Crystal record: PtPd3Fe4 (I4/mmm)

PtPd3Fe4 was built from PtPd3Ni4 (I4/mmm) by replacing Ni by Fe.

Method
We optimised the atoms and lattice with plane-wave PBEsol in VASP, keeping the symmetry. For comparison we relaxed it with the machine-learned potential PET-OMat-S.

Computing times, on virtual CPUs of a shared Intel Xeon server
Method | k-points | One run
PBEsol (VASP) | 9×9×9 | not given
r2SCAN (GPAW) | 9×9×9 | 59 min on 8 CPUs
PET-OMat-S | n/a | under 1 s on 1 CPU
PBEsol+DMFT (w2dynamics) | 10×10×10 | not given
One run is the wall time to compute the 8-atom cell from scratch, at fixed geometry with those k-points, plus any analysis of its bands, orbitals and charges, which differs between methods. DMFT's k-points and times are for primitive cells, which can have fewer atoms, and one run covers its bands and all the iterations of its loop.

The anisotropy is the energy with the spins across an axis, as a mean over such directions, less that with them along it. Here that axis is the crystal's main axis of symmetry. It is the spin-orbit part alone, with no dipolar or shape energy, for a perfectly ordered crystal at 0 K, from the magnetic force theorem on a finer k-mesh than the one listed (in the first method, 17×17×17). In tests on 17 metals, PBEsol gave the measured sign for 16, but came within a factor of two for only 10. Bulk PtPd3Fe4 was computed with parallel spins. At its relaxed geometry under PBEsol, the lower of two antiparallel starts ends within 15 meV per magnetic atom, so the true order is left open.

Structure
The crystal is tetragonal, I4/mmm (No. 139), with a = 3.777 Å, c = 14.831 Å. Its sites are Fe 8g (0, 1/2, 0.1250); Pd 2a (0, 0, 0), 4e (0, 0, 0.2495); Pt 2b (0, 0, 1/2).

Properties
Property | PBEsol | PET-OMat-S
Formation energy (eV/atom) | −0.080 | −0.103
Spin moment per atom (μB) | 1.61 | n/a
Volume per atom (Å³) | 13.23 | 13.01
Magnetocrystalline anisotropy (positive for an easy axis), in meV/atom | 0.446 | n/a
Magnetocrystalline anisotropy per volume (positive for an easy axis), in MJ/m³ | 5.41 | n/a

It has no band gap in PBEsol, and the states at the Fermi level are mainly Fe d. Dynamical mean-field theory (PBEsol+DMFT in w2dynamics; U = 6.6 eV and J = 0.82 eV on Fe d; U = 5.1 eV and J = 0.7 eV on Pd d) describes the paramagnet at 600 K. Such results depend on U and J. The paramagnet is a bad metal, in which d electrons of Fe scatter too strongly to form quasiparticles, so it has no mass enhancement. It has unscreened d moments of up to 2.7 μB.

Stability
At 0 K, PET-OMat-S finds no imaginary vibration in a supercell of 32 atoms.